Relaxed structures: Sr2Mn2ZnBi3

In Sr2Mn2ZnBi3, every Bi atom was replaced by As, Sn, Sb or Pb. Each began in the structure of Sr2Mn2ZnBi3, and the atoms and the lattice relaxed within its symmetry.

Sr2Mn2ZnSn3 (I4mm), held on the lattice of Sr2Mn2ZnBi3, spin-polarized, relaxed in PBEsol:
{"group": "I4mm", "cell": {"a": 4.501, "c": 21.663}, "sites": [["Mn", "4b", 0, 0.5, 0.2455], ["Sn", "2a", 0, 0, 0.3122], ["Sn", "4b", 0, 0.5, 0.4999], ["Sr", "2a", 0, 0, 0.1285], ["Sr", "2a", 0, 0, 0.8718], ["Zn", "2a", 0, 0, 0.6966]]}
